Monoclinic Ga4Al2PN5 from first principles

Ga4Al2PN5 was derived from Ga2AlAs3 (I-4m2; itself made from GaAs by substitution) by replacing As by N, then replacing 16.7% of the N by P in an ordered pattern.

How was it computed?
We optimised the atoms and lattice with plane-wave r2SCAN in our DFT code, keeping the symmetry. We then ran mBJ (VASP) on the result. For comparison we relaxed it with PBEsol (our DFT code).

Computing times, on virtual CPUs of a shared Intel Xeon (Granite Rapids) server
Method | k-points | One run
r2SCAN (our DFT code) | 6×6×6 | 2.5 min on 2 CPUs
PBEsol (our DFT code) | 6×6×6 | 2.5 min on 1 CPU
mBJ (VASP) | 6×6×6 | not given
One run is the wall time to compute the 12-atom cell from scratch, at fixed geometry with those k-points, plus any analysis of its bands, orbitals and charges, which differs between methods.

The formation energy's elemental references include orthorhombic P.

Where are the atoms?
The crystal is monoclinic (C2). Its primitive cell in POSCAR format:
Ga4Al2PN5
1.0
-3.2954 3.2712 0
-3.3016 -3.2775 0
1.6508 1.6387 6.881
Al Ga P N
2 4 1 5
Direct
0.0277 0.0366 0.022
0.4723 0.4854 0.022
0.5111 0.1648 0.3303
0.9889 0.6655 0.3303
0.0253 0.3023 0.6498
0.4747 0.8475 0.6498
0.75 0.6682 0.8364
0.25 0.172 0.844
0.75 0.9955 0.4911
0.25 0.4922 0.4844
0.75 0.3335 0.167
0.25 0.8365 0.173

What is known of its stability?
At 0 K, r2SCAN finds no imaginary vibration at the zone centre. Its r2SCAN energy of mixing from Ga2AlN3 and Ga2AlP3 in the I-4m2 structure is +179 meV/atom.

What does the calculation predict?
Band gap (eV): r2SCAN gives 1.43, mBJ gives 2.02, PBEsol gives 0.95
Formation energy (eV/atom): r2SCAN gives −0.726, PBEsol gives −0.638
Volume per atom (Å³): r2SCAN gives 12.39, PBEsol gives 12.39
Mean static permittivity: r2SCAN gives 10.5
Bulk modulus (GPa): PBEsol gives 163

In r2SCAN the gap is direct in this ordered cell; the valence edge is mainly N p and P p.